Relaxed structures: YbPdAs

Hydrostatic pressure was applied to YbPdAs. The atoms and the lattice relaxed at each pressure.

YbPdAs (P-62m), relaxed in r2SCAN (VASP) (doubtful: two programs disagree under PBEsol):
{"group": "P-62m", "cell": {"a": 6.834, "c": 4.191}, "sites": [["As", "1a", 0, 0, 0], ["As", "2d", "1/3", "2/3", 0.5], ["Pd", "3g", 0, 0.2402, 0.5], ["Yb", "3f", 0, 0.5781, 0]]}

YbPdAs (P-62m), relaxed in PBEsol (VASP) (doubtful: two programs disagree under PBEsol):
{"group": "P-62m", "cell": {"a": 6.754, "c": 4.163}, "sites": [["As", "1a", 0, 0, 0], ["As", "2d", "1/3", "2/3", 0.5], ["Pd", "3g", 0, 0.2409, 0.5], ["Yb", "3f", 0, 0.5773, 0]]}

YbPdAs (P-62m), at 2 GPa, relaxed in r2SCAN (VASP) (doubtful: the pseudopotential, basis or grid may have caused an error):
{"group": "P-62m", "cell": {"a": 6.785, "c": 4.169}, "sites": [["As", "1a", 0, 0, 0], ["As", "2d", "1/3", "2/3", 0.5], ["Pd", "3g", 0, 0.2407, 0.5], ["Yb", "3f", 0, 0.5775, 0]]}

YbPdAs (P-62m), at 2 GPa, relaxed in PBEsol (VASP) (doubtful: the pseudopotential, basis or grid may have caused an error):
{"group": "P-62m", "cell": {"a": 6.709, "c": 4.141}, "sites": [["As", "1a", 0, 0, 0], ["As", "2d", "1/3", "2/3", 0.5], ["Pd", "3g", 0, 0.2412, 0.5], ["Yb", "3f", 0, 0.5769, 0]]}

YbPdAs (P-62m), at 4 GPa, relaxed in r2SCAN (VASP) (doubtful: the pseudopotential, basis or grid may have caused an error):
{"group": "P-62m", "cell": {"a": 6.741, "c": 4.148}, "sites": [["As", "1a", 0, 0, 0], ["As", "2d", "1/3", "2/3", 0.5], ["Pd", "3g", 0, 0.241, 0.5], ["Yb", "3f", 0, 0.5771, 0]]}

YbPdAs (P-62m), at 4 GPa, relaxed in PBEsol (VASP) (doubtful: the pseudopotential, basis or grid may have caused an error):
{"group": "P-62m", "cell": {"a": 6.668, "c": 4.12}, "sites": [["As", "1a", 0, 0, 0], ["As", "2d", "1/3", "2/3", 0.5], ["Pd", "3g", 0, 0.2415, 0.5], ["Yb", "3f", 0, 0.5765, 0]]}

YbPdAs (P-62m), at 6 GPa, relaxed in r2SCAN (VASP) (doubtful: two programs disagree under PBEsol):
{"group": "P-62m", "cell": {"a": 6.701, "c": 4.129}, "sites": [["As", "1a", 0, 0, 0], ["As", "2d", "1/3", "2/3", 0.5], ["Pd", "3g", 0, 0.2413, 0.5], ["Yb", "3f", 0, 0.5767, 0]]}

YbPdAs (P-62m), at 6 GPa, relaxed in PBEsol (VASP) (doubtful: two programs disagree under PBEsol):
{"group": "P-62m", "cell": {"a": 6.631, "c": 4.101}, "sites": [["As", "1a", 0, 0, 0], ["As", "2d", "1/3", "2/3", 0.5], ["Pd", "3g", 0, 0.2418, 0.5], ["Yb", "3f", 0, 0.5761, 0]]}
